Relaxed structures: YGe

Films of YGe with (100) faces were cut to different thicknesses. Each has the bulk's composition, and bare surfaces. The in-plane lattice was held at the bulk's, and all atoms relaxed.

YGe (Cmcm), relaxed in PBEsol+D3(BJ) (our DFT code):
{"group": "Cmcm", "cell": {"a": 4.202, "b": 10.489, "c": 3.858}, "sites": [["Ge", "4c", 0, 0.416, 0.75], ["Y", "4c", 0, 0.1391, 0.75]]}

The (100) surface of YGe (Cmcm), 4.2 Å film, relaxed in r2SCAN (our DFT code):
8
Lattice="3.9543 0 0 0 10.7316 0 0 0 15.124" pbc="T T F"
Y 0.989 3.812 6.413
Y 2.966 6.919 6.413
Ge 0.989 0.836 6.709
Ge 2.966 9.895 6.709
Ge 2.966 4.53 8.415
Ge 0.989 6.202 8.415
Y 2.966 1.554 8.712
Y 0.989 9.178 8.712

The (100) surface of YGe (Cmcm), 4.2 Å film, relaxed in PBEsol (GPAW):
8
Lattice="3.9055 0 0 0 10.6129 0 0 0 15.124" pbc="T T F"
Y 0.976 3.773 6.465
Y 2.929 6.839 6.465
Ge 0.976 0.842 6.668
Ge 2.929 9.771 6.668
Ge 2.929 4.465 8.456
Ge 0.976 6.148 8.456
Y 2.929 1.533 8.659
Y 0.976 9.08 8.659

The (100) surface of YGe (Cmcm), 4.2 Å film, relaxed in PBEsol+D3(BJ) (our DFT code):
8
Lattice="3.8576 0 0 0 10.4887 0 0 0 15.124" pbc="T T F"
Y 0.964 3.729 6.436
Y 2.893 6.76 6.436
Ge 0.964 0.83 6.664
Ge 2.893 9.658 6.664
Ge 2.893 4.414 8.46
Ge 0.964 6.075 8.46
Y 2.893 1.515 8.688
Y 0.964 8.973 8.688

The (100) surface of YGe (Cmcm), 6.4 Å film, relaxed in r2SCAN (our DFT code):
12
Lattice="3.9543 0 0 0 10.7316 0 0 0 17.2481" pbc="T T F"
Ge 0.989 0.794 6.444
Ge 2.966 9.937 6.444
Y 0.989 3.853 6.536
Y 2.966 6.878 6.536
Y 2.966 1.466 8.624
Ge 2.966 4.439 8.624
Ge 0.989 6.293 8.624
Y 0.989 9.266 8.624
Y 0.989 3.853 10.712
Y 2.966 6.878 10.712
Ge 0.989 0.794 10.804
Ge 2.966 9.937 10.804

The (100) surface of YGe (Cmcm), 6.4 Å film, relaxed in PBEsol (GPAW):
12
Lattice="3.9055 0 0 0 10.6129 0 0 0 17.2481" pbc="T T F"
Ge 0.976 0.808 6.476
Ge 2.929 9.805 6.476
Y 0.976 3.801 6.556
Y 2.929 6.812 6.556
Y 2.929 1.475 8.624
Ge 2.929 4.415 8.624
Ge 0.976 6.198 8.624
Y 0.976 9.138 8.624
Y 0.976 3.801 10.692
Y 2.929 6.812 10.692
Ge 0.976 0.808 10.772
Ge 2.929 9.805 10.772

The (100) surface of YGe (Cmcm), 6.4 Å film, relaxed in PBEsol+D3(BJ) (our DFT code):
12
Lattice="3.8576 0 0 0 10.4887 0 0 0 17.2481" pbc="T T F"
Ge 0.964 0.801 6.471
Y 0.964 3.754 6.538
Y 2.893 6.735 6.538
Ge 2.893 9.687 6.471
Y 2.893 1.459 8.624
Ge 2.893 4.369 8.624
Ge 0.964 6.119 8.624
Y 0.964 9.03 8.624
Y 0.964 3.754 10.711
Y 2.893 6.735 10.711
Ge 0.964 0.801 10.777
Ge 2.893 9.687 10.777

The (100) surface of YGe (Cmcm), 8.5 Å film, relaxed in r2SCAN (our DFT code):
16
Lattice="3.9543 0 0 0 10.7316 0 0 0 19.3721" pbc="T T F"
Y 0.989 3.833 6.438
Y 2.966 6.898 6.438
Ge 0.989 0.79 6.493
Ge 2.966 9.942 6.493
Ge 2.966 4.44 8.51
Ge 0.989 6.292 8.51
Y 2.966 1.461 8.681
Y 0.989 9.27 8.681
Y 0.989 3.905 10.692
Y 2.966 6.827 10.692
Ge 0.989 0.926 10.862
Ge 2.966 9.805 10.862
Y 2.966 1.533 12.934
Ge 2.966 4.576 12.879
Ge 0.989 6.156 12.879
Y 0.989 9.199 12.934

The (100) surface of YGe (Cmcm), 8.5 Å film, relaxed in PBEsol (GPAW):
16
Lattice="3.9055 0 0 0 10.6129 0 0 0 19.3721" pbc="T T F"
Ge 0.976 0.804 6.498
Y 0.976 3.791 6.494
Y 2.929 6.822 6.494
Ge 2.929 9.808 6.498
Ge 2.929 4.407 8.557
Ge 0.976 6.206 8.557
Y 2.929 1.462 8.663
Y 0.976 9.151 8.663
Y 0.976 3.844 10.709
Y 2.929 6.769 10.709
Ge 0.976 0.9 10.815
Ge 2.929 9.713 10.815
Y 2.929 1.515 12.879
Ge 2.929 4.502 12.874
Ge 0.976 6.111 12.874
Y 0.976 9.097 12.879

The (100) surface of YGe (Cmcm), 8.5 Å film, relaxed in PBEsol+D3(BJ) (our DFT code):
16
Lattice="3.8576 0 0 0 10.4887 0 0 0 19.3721" pbc="T T F"
Ge 0.964 0.799 6.505
Y 0.964 3.744 6.492
Y 2.893 6.745 6.492
Ge 2.893 9.69 6.505
Ge 2.893 4.36 8.563
Ge 0.964 6.129 8.563
Y 2.893 1.45 8.664
Y 0.964 9.039 8.664
Y 0.964 3.795 10.708
Y 2.893 6.694 10.708
Ge 0.964 0.885 10.809
Ge 2.893 9.604 10.809
Y 2.893 1.501 12.88
Ge 2.893 4.446 12.867
Ge 0.964 6.043 12.867
Y 0.964 8.988 12.88

The (100) surface of YGe (Cmcm), 10.6 Å film, relaxed in r2SCAN (our DFT code):
20
Lattice="3.9543 0 0 0 10.7316 0 0 0 21.4962" pbc="T T F"
Ge 0.989 0.79 6.444
Ge 2.966 9.942 6.444
Y 0.989 3.842 6.477
Y 2.966 6.89 6.477
Y 2.966 1.483 8.626
Ge 2.966 4.446 8.563
Ge 0.989 6.285 8.563
Y 0.989 9.248 8.626
Ge 0.989 0.906 10.748
Y 0.989 3.888 10.748
Y 2.966 6.843 10.748
Ge 2.966 9.826 10.748
Y 2.966 1.483 12.87
Ge 2.966 4.446 12.933
Ge 0.989 6.285 12.933
Y 0.989 9.248 12.87
Y 0.989 3.842 15.019
Y 2.966 6.89 15.019
Ge 0.989 0.79 15.053
Ge 2.966 9.942 15.053

The (100) surface of YGe (Cmcm), 10.6 Å film, relaxed in PBEsol (GPAW):
20
Lattice="3.9055 0 0 0 10.6129 0 0 0 21.4962" pbc="T T F"
Ge 0.976 0.805 6.477
Y 0.976 3.793 6.526
Y 2.929 6.82 6.526
Ge 2.929 9.808 6.477
Y 2.929 1.475 8.635
Ge 2.929 4.407 8.593
Ge 0.976 6.206 8.593
Y 0.976 9.138 8.635
Ge 0.976 0.893 10.748
Y 0.976 3.842 10.748
Y 2.929 6.771 10.748
Ge 2.929 9.719 10.748
Y 2.929 1.475 12.861
Ge 2.929 4.407 12.903
Ge 0.976 6.206 12.903
Y 0.976 9.138 12.861
Ge 0.976 0.805 15.019
Y 0.976 3.793 14.97
Y 2.929 6.82 14.97
Ge 2.929 9.808 15.019

The (100) surface of YGe (Cmcm), 10.6 Å film, relaxed in PBEsol+D3(BJ) (our DFT code):
20
Lattice="3.8576 0 0 0 10.4887 0 0 0 21.4962" pbc="T T F"
Ge 0.964 0.798 6.494
Y 0.964 3.746 6.534
Y 2.893 6.742 6.534
Ge 2.893 9.69 6.494
Y 2.893 1.462 8.648
Ge 2.893 4.361 8.608
Ge 0.964 6.128 8.608
Y 0.964 9.027 8.648
Ge 0.964 0.88 10.748
Y 0.964 3.791 10.748
Y 2.893 6.697 10.748
Ge 2.893 9.609 10.748
Y 2.893 1.462 12.848
Y 0.964 9.027 12.848
Ge 2.893 4.361 12.888
Ge 0.964 6.128 12.888
Ge 0.964 0.798 15.002
Y 0.964 3.746 14.962
Y 2.893 6.742 14.962
Ge 2.893 9.69 15.002
